Relaxed structures: In3Ga2AlN6

In In3Ga2AlN6, every N atom was replaced by P, As or Sb. Each began in the structure of In3Ga2AlN6, and the atoms and the lattice relaxed within its symmetry.

In3Ga2AlP6 (P3m1), relaxed in PBEsol (VASP):
{"group": "P3m1", "cell": {"a": 3.989, "c": 19.773}, "sites": [["Al", "1a", 0, 0, 0.4972], ["Ga", "1a", 0, 0, 0.8301], ["Ga", "1c", "2/3", "1/3", 0.3393], ["In", "1a", 0, 0, 0.1721], ["In", "1c", "2/3", "1/3", 0.6626], ["In", "1c", "2/3", "1/3", 0.9959], ["P", "1a", 0, 0, 0.0442], ["P", "1a", 0, 0, 0.3768], ["P", "1a", 0, 0, 0.7108], ["P", "1c", "2/3", "1/3", 0.2201], ["P", "1c", "2/3", "1/3", 0.5339], ["P", "1c", "2/3", "1/3", 0.8671]]}

In3Ga2AlAs6 (P3m1), relaxed in PBEsol (VASP):
{"group": "P3m1", "cell": {"a": 4.146, "c": 20.553}, "sites": [["Al", "1a", 0, 0, 0.4974], ["As", "1a", 0, 0, 0.0441], ["As", "1a", 0, 0, 0.3769], ["As", "1a", 0, 0, 0.7106], ["As", "1c", "2/3", "1/3", 0.2196], ["As", "1c", "2/3", "1/3", 0.5341], ["As", "1c", "2/3", "1/3", 0.8674], ["Ga", "1a", 0, 0, 0.8302], ["Ga", "1c", "2/3", "1/3", 0.3393], ["In", "1a", 0, 0, 0.1718], ["In", "1c", "2/3", "1/3", 0.6626], ["In", "1c", "2/3", "1/3", 0.996]]}

In3Ga2AlSb6 (P3m1), relaxed in PBEsol (VASP):
{"group": "P3m1", "cell": {"a": 4.46, "c": 22.088}, "sites": [["Al", "1a", 0, 0, 0.4978], ["Ga", "1a", 0, 0, 0.8312], ["Ga", "1c", "2/3", "1/3", 0.3385], ["In", "1a", 0, 0, 0.1708], ["In", "1c", "2/3", "1/3", 0.6634], ["In", "1c", "2/3", "1/3", 0.9962], ["Sb", "1a", 0, 0, 0.0436], ["Sb", "1a", 0, 0, 0.376], ["Sb", "1a", 0, 0, 0.7107], ["Sb", "1c", "2/3", "1/3", 0.218], ["Sb", "1c", "2/3", "1/3", 0.5356], ["Sb", "1c", "2/3", "1/3", 0.8683]]}
